Sr2AlBiO6 (I4/m)

The starting structure is a calculated one from the Alexandria database (agm002298504).

How was it computed?
The geometry is from HSE06 (420 eV cutoff) under symmetry constraints. Values from r2SCAN, the machine-learned potential MACE-MPA-0 and r2SCAN+rVV10 follow a separate relaxation.

Computing times, on virtual CPUs of a shared Intel Xeon server
Method | k-points | One run
HSE06 | 6×6×6 | 2.6 min on 2 CPUs
r2SCAN | 6×6×6 | 89 s on 1 CPU
r2SCAN+rVV10 | 6×6×6 | 40 s on 1 CPU
HISS | 4×4×4 | 2.3 min on 1 CPU
MACE-MPA-0 | n/a | under 1 s on 1 CPU
One run is the wall time to compute the 10-atom cell from scratch, at fixed geometry with those k-points, plus any analysis of its bands, orbitals and charges, which differs between methods.

Spin-orbit coupling is left out of the properties listed below, though the crystal holds Bi.

Where are the atoms?
{"space_group": "I4/m (No. 87)", "abc_angstrom": [5.559, 5.559, 8.03], "angles": [90, 90, 90], "sites": [["O", "4e", 0, 0, 0.258], ["O", "8h", 0.2181, 0.3011, 0], ["Al", "2b", 0, 0, 0.5], ["Sr", "4d", 0, 0.5, 0.25], ["Bi", "2a", 0, 0, 0]]}

What does the calculation predict?
Property | HSE06 | r2SCAN | MACE-MPA-0 | r2SCAN+rVV10
Band gap (eV) | 2.48 | 1.39 | n/a | 1.46
Formation energy (eV/atom) | −2.275 | −2.485 | −2.391 | −2.565
Volume per atom (Å³) | 12.41 | 12.52 | 13.10 | 12.40
Harmonic-mean electron mass (m_e) | n/a | 0.376 | n/a | 0.376
Highest TO phonon at Γ (cm⁻¹) | n/a | n/a | 633 | n/a

The hybrid HISS in a DFT program disagrees on the band gap, giving 3.35 eV.

What is known of its stability?
At 0 K, PBEsol in a DFT program finds it unstable, with imaginary vibration at the zone centre (down to 50i cm⁻¹).